BaY2O4 (Cmcm)

This crystal was built from BaLa2O4 (Cmcm) by replacing La by Y.

We optimised the atoms and lattice with plane-wave r2SCAN in our DFT code, keeping the symmetry. We then ran the hybrid HSE06 (VASP) on the result.

Computing times, on virtual CPUs of a shared AMD EPYC server
Method | k-points | One run
r2SCAN (our DFT code) | 8×8×2 | 78 s on 1 CPU
r2SCAN+rVV10 (our DFT code) | 8×8×2 | 40 s on 1 CPU
mTASK (VASP) | 8×8×2 | not given
HSEsol (our DFT code) | 6×6×2 | 88 s on 2 CPUs
HSE06 (VASP) | 5×5×1 | not given
One run is the wall time to compute the 14-atom cell from scratch, at fixed geometry with those k-points, plus any analysis of its bands, orbitals and charges, which differs between methods. Semilocal runs correct the energies, forces and stresses of HSEsol (our DFT code) for a coarse k-mesh, and a single run's time leaves them out.

For the thermal conductivity, force constants were fitted to randomly displaced supercells, with k-meshes of their own, for the phonons' Boltzmann equation with three-phonon, four-phonon and isotope scattering. The crystal is perfect, ordered and at its 0 K volume, and conduction and scattering by electrons are left out. With r2SCAN or PBEsol, half of about 90 measured crystals came within a fifth and nine in ten within a factor of 2, not counting the softest and most anharmonic, for which no value is given. Heat that tunnels between modes is added, by Wigner's formula. A learned potential lacks long-range dipole forces, and is typically 10 to 25% from DFT.

The crystal is orthorhombic (Cmcm). Its primitive cell in POSCAR format:
BaY2O4
1.0
1.7144 -5.6548 0
1.7144 5.6548 0
0 0 11.412
O Ba Y
8 2 4
Direct
0 0 0
0 0 0.5
0.56 0.44 0.25
0.44 0.56 0.75
0.739 0.261 0.6022
0.261 0.739 0.3978
0.261 0.739 0.1022
0.739 0.261 0.8978
0.8876 0.1124 0.25
0.1124 0.8876 0.75
0.6344 0.3656 0.0708
0.3656 0.6344 0.9292
0.3656 0.6344 0.5708
0.6344 0.3656 0.4292

At 0 K, r2SCAN finds no imaginary vibration at the zone centre.

Method | Band gap (eV) | Formation energy (eV/atom) | Volume per atom (Å³) | Mean lattice thermal conductivity at 300 K (W/(m K))
r2SCAN | 3.43 | −3.552 | 15.80 | 7.15
HSE06 | 4.43 | n/a | n/a | n/a

In r2SCAN the gap is nearly direct; the valence edge is mainly O p; the conduction edge is mainly Y d and Ba d.